Trigonal Cd3MgZn2S4Se2 from first principles

Cd3MgZn2S4Se2 was built from Cd3Zn3S4Se2 (P3m1; itself made from ZnS by substitution) by replacing 33.3% of the Zn by Mg in an ordered pattern.

How was it computed?
We optimised the atoms and lattice with plane-wave PBE in our DFT code, keeping the symmetry. We then ran the hybrid HSE06 (VASP) on the result. For comparison we relaxed it with the machine-learned potential SevenNet-0.

Computing times, on virtual CPUs of a shared Intel Xeon (Granite Rapids) server
Method | k-points | One run
PBE (our DFT code) | 7×7×1 | 93 s on 1 CPU
revTPSS (VASP) | 7×7×1 | not given
HSE06 (VASP) | 4×4×1 | not given
SevenNet-0 | n/a | under 1 s on 1 CPU
One run is the wall time to compute the 12-atom cell from scratch, at fixed geometry with those k-points, plus any analysis of its bands, orbitals and charges, which differs between methods.

The formation energy's elemental references include the S8 molecule.

What does the calculation predict?
Method | Band gap (eV) | Formation energy (eV/atom) | Volume per atom (Å³) | Bulk modulus (GPa)
PBE | 1.27 | −0.776 | 24.76 | n/a
HSE06 | 2.33 | n/a | n/a | n/a
SevenNet-0 | n/a | −0.767 | 24.87 | 53

In PBE the gap is direct; the valence edge is mainly Se p and S p; the conduction edge is mainly Cd s, Zn s and S s.

What is known of its stability?
At 0 K, SevenNet-0 finds no imaginary vibration in a supercell of 48 atoms. Its PBE energy of mixing from Cd3Zn3S4Se2 and Cd3Mg3S4Se2 in the P3m1 structure is +13 meV/atom.

Where are the atoms?
The crystal is trigonal (P3m1). Its primitive cell in POSCAR format:
Cd3MgZn2S4Se2
1.0
2.0576 -3.5638 0
2.0576 3.5638 0
0 0 20.2608
S Mg Zn Se Cd
4 1 2 2 3
Direct
0.6667 0.3333 0.4585
0.3333 0.6667 0.6301
0.6667 0.3333 0.7795
0.3333 0.6667 0.9504
0.3333 0.6667 0.1734
0.6667 0.3333 0.3423
0.6667 0.3333 0.6632
0.6667 0.3333 0.1274
0.3333 0.6667 0.3019
0.6667 0.3333 0.9957
0.3333 0.6667 0.5034
0.3333 0.6667 0.8241